Computed properties of MgRhSi2 (Cmcm)

The starting structure is a calculated one from the Alexandria database (agm003636669).

The geometry is from r2SCAN (our DFT code, 500 eV cutoff) under symmetry constraints. Values from PBEsol (our DFT code) follow a separate relaxation.

Computing times, on virtual CPUs of a shared AMD EPYC server
Method | k-points | One run
r2SCAN (our DFT code) | 11×11×6 | 91 s on 1 CPU
r2SCAN (VASP) | 11×11×6 | not given
PBEsol (our DFT code) | 11×11×6 | 54 s on 1 CPU
v2-sregTM (VASP) | 11×11×6 | not given
r2SCAN+D3(BJ)-ATM (our DFT code) | 11×11×6 | 91 s on 1 CPU
HSE06 (our DFT code) | 10×10×6 | 1.8 min on 8 CPUs
HSE12s (our DFT code) | 10×10×6 | 77 s on 8 CPUs
PBEsol+DMFT (w2dynamics) | 10×10×6 | not given
One run is the wall time to compute the 8-atom cell from scratch, at fixed geometry with those k-points, plus any analysis of its bands, orbitals and charges, which differs between methods. DMFT's k-points and times are for primitive cells, which can have fewer atoms, and one run covers its bands and all the iterations of its loop.

The density of states is a broadened average over interpolated bands, and can be 20% or more from the value at the Fermi level itself.

data_MgRhSi2
_symmetry_space_group_name_H-M 'Cmcm'
_symmetry_Int_Tables_number 63
_cell_length_a 3.733
_cell_length_b 8.941
_cell_length_c 7.236
_cell_angle_alpha 90
_cell_angle_beta 90
_cell_angle_gamma 90
loop_
_atom_site_label
_atom_site_fract_x
_atom_site_fract_y
_atom_site_fract_z
Mg1 0 0.0693 0.75
Si1 0 0.6431 0.042
Rh1 0 0.2142 0.25

Property | r2SCAN | PBEsol
Formation energy (eV/atom) | −0.517 | −0.569
Volume per atom (Å³) | 15.09 | 14.97
Bulk modulus (GPa) | n/a | 131
Density of states at E_F (states/eV per atom) | 0.27 | 0.29
Shear modulus (GPa) | n/a | 58
Debye temperature from elasticity (K) | n/a | 454
Highest phonon at Γ (cm⁻¹) | n/a | 359

It has no band gap in r2SCAN, and the states at the Fermi level are mainly Si p and Rh d. It has none in HSE06 or HSE12s either. The machine-learned potential MACE-MPA-0 has no result, as it relaxes the parent to another structure. Dynamical mean-field theory (PBEsol+DMFT in w2dynamics; U = 4.5 eV and J = 0.67 eV on Rh d) describes the paramagnet at 600 K. Such results depend on U and J. The paramagnet is a Fermi liquid. It has a mass enhancement of 1.0 and no large unscreened d moment.

At 0 K, PBEsol finds no imaginary vibration at the zone centre.